Crystal record: W3Rh (Pm-3m)

This crystal was built from W3Ag (P4/mmm; itself made from W by substitution) by replacing Ag by Rh.

The geometry is from r2SCAN (our DFT code, 500 eV cutoff) under symmetry constraints. Values from PBEsol (our DFT code) follow a separate relaxation.

Computing times, on virtual CPUs of a shared AMD EPYC server
Method | k-points | One run
r2SCAN (our DFT code) | 10×10×10 | 23 s on 1 CPU
r2SCAN (VASP) | 10×10×10 | not given
PBEsol (our DFT code) | 10×10×10 | 16 s on 1 CPU
MS0 (VASP) | 10×10×10 | not given
SCAN (VASP) | 10×10×10 | not given
HSE06 (our DFT code) | 8×8×8 | 21 s on 4 CPUs
HISS (our DFT code) | 8×8×8 | 27 s on 4 CPUs
RPA@r2SCAN (VASP) | n/a | not given
PBEsol+DMFT (w2dynamics) | 16×16×16 | not given
One run is the wall time to compute the 4-atom cell from scratch, at fixed geometry with those k-points, plus any analysis of its bands, orbitals and charges, which differs between methods. The RPA's time for a cell covers about twenty starts of its program, on the primitive cell and several k-meshes, which count as one run. DMFT's k-points and times are for primitive cells, which can have fewer atoms, and one run covers its bands and all the iterations of its loop.

The plasma energy is the unscreened one, from the bands' slopes on the Fermi surface, which was sampled on a fine grid of its own, and not on the k-mesh. It is not the plasmon's energy, which is shifted by transitions between bands. Among metals that have been measured, Drude fits to optical data mostly come within 10% of such values for simple and noble metals. They are up to about 40% lower for transition metals and their compounds, and lower still for strongly correlated ones. Spin-orbit coupling can matter with W: in tests on metals with 5d elements, it lowered the plasma energy by 5% typically and 17% at most. The product ρλ of resistivity and mean free path follows from the Fermi surface alone, which was sampled on a fine grid of its own, and not on the k-mesh. It assumes one mean free path λ for all electrons, and gives neither ρ nor λ by itself. The smaller it is, the less resistivity a thin film's or wire's surfaces add. As a guide to real films it is rough: among metals that have been measured, fits to resistivity against thickness match it for some, and are larger for most, at times tenfold. Spin-orbit coupling can matter with W: in tests on W and Pt, it raised ρλ by 10 to 25%.

The crystal is cubic (Pm-3m). Its primitive cell in fractional coordinates:
a, b, c = 3.947, 3.947, 3.947 Å; α, β, γ = 90°, 90°, 90°
Rh 0 0 0.5
W 0 0.5 0
W 0.5 0.5 0.5
W 0.5 0 0

Method | Formation energy (eV/atom) | Volume per atom (Å³) | Drude plasma energy (mean over directions), in eV | Resistivity times mean free path, ρλ (mean over directions), in 10⁻¹⁶ Ω m²
r2SCAN | 0.178 | 15.37 | 7.94 | 5.04
PBEsol | 0.123 | 15.17 | 8.08 | 4.82

It has no band gap in r2SCAN, and the states at the Fermi level are mainly W d and Rh d. It has none in HSE06 or HISS either. Dynamical mean-field theory (PBEsol+DMFT in w2dynamics; U = 4.5 eV and J = 0.67 eV on Rh d) describes the paramagnet at 600 K. Such results depend on U and J. The paramagnet is a Fermi liquid. It has a mass enhancement of 1.0 and no large unscreened d moment.

At 0 K, PBEsol finds no imaginary vibration at the zone centre. In r2SCAN it is unstable against its elements. The RPA's numerical error is about 5 meV per atom in a crystal with a clear gap and 15 in one without, or at times three times that, so it doesn't resolve smaller differences. In RPA@r2SCAN (VASP), at the r2SCAN geometry, this crystal's formation energy from the elements is 0.172 eV/atom.